Crystal record: TiPdP (Pnma)

The starting structure is a calculated one from the Alexandria database (agm002233772).

How was it computed?
Our DFT code relaxed the cell in PBEsol, with our DFT code's soft PAW datasets, plane waves to 420 eV, Gaussian smearing of 0.1 eV. That geometry also served for the hybrid HSE06 (our DFT code). A copy was also relaxed with the machine-learned potential SevenNet-l3i5.

Computing times, on virtual CPUs of a shared Intel Xeon server
Method | k-points | One run
PBEsol (our DFT code) | 5×9×5 | 80 s on 1 CPU
r2SCAN (GPAW) | 5×9×5 | not given
MS-B86bl (VASP) | 5×9×5 | not given
HSE06 (our DFT code) | 5×9×5 | 3.7 min on 8 CPUs
HSE12s (our DFT code) | 5×9×5 | 1.9 min on 8 CPUs
SevenNet-l3i5 | n/a | under 1 s on 1 CPU
One run is the wall time to compute the 12-atom cell from scratch, at fixed geometry with those k-points, plus any analysis of its bands, orbitals and charges, which differs between methods.

The formation energy's elemental references include orthorhombic P. HSE06 tends to make a metal's bands too wide and its moments too large, so a GGA is often nearer to measurement. The density of states is a broadened average over interpolated bands, and can be 20% or more from the value at the Fermi level itself.

Where are the atoms?
The crystal is orthorhombic (Pnma). Its primitive cell in extended XYZ format, in Å:
12
Lattice="6.2331 0 0 0 3.6875 0 0 0 7.2867" pbc="T T T"
P 4.674 0.922 2.707
P 1.559 2.766 4.58
P 4.675 2.766 6.35
P 1.558 0.922 0.936
Ti 3.318 0.922 4.894
Ti 2.915 2.766 2.393
Ti 6.031 2.766 1.25
Ti 0.202 0.922 6.036
Pd 4.049 0.922 0.445
Pd 2.184 2.766 6.842
Pd 5.301 2.766 4.088
Pd 0.932 0.922 3.199

What does the calculation predict?
Property | PBEsol | HSE06 | SevenNet-l3i5
Formation energy (eV/atom) | −1.026 | n/a | −0.942
Volume per atom (Å³) | 13.96 | n/a | 14.62
Bulk modulus (GPa) | 192 | n/a | 146
Density of states within 0.4 eV of E_F (states/eV per atom) | 0.74 | 0.49 | n/a
Shear modulus (GPa) | 73 | n/a | 28
Debye temperature from elasticity (K) | 437 | n/a | 274

It has no band gap in PBEsol, and the states at the Fermi level are mainly Ti d. It has none in HSE06 or HSE12s either.

What is known of its stability?
At 0 K, PBEsol finds no imaginary vibration at the zone centre.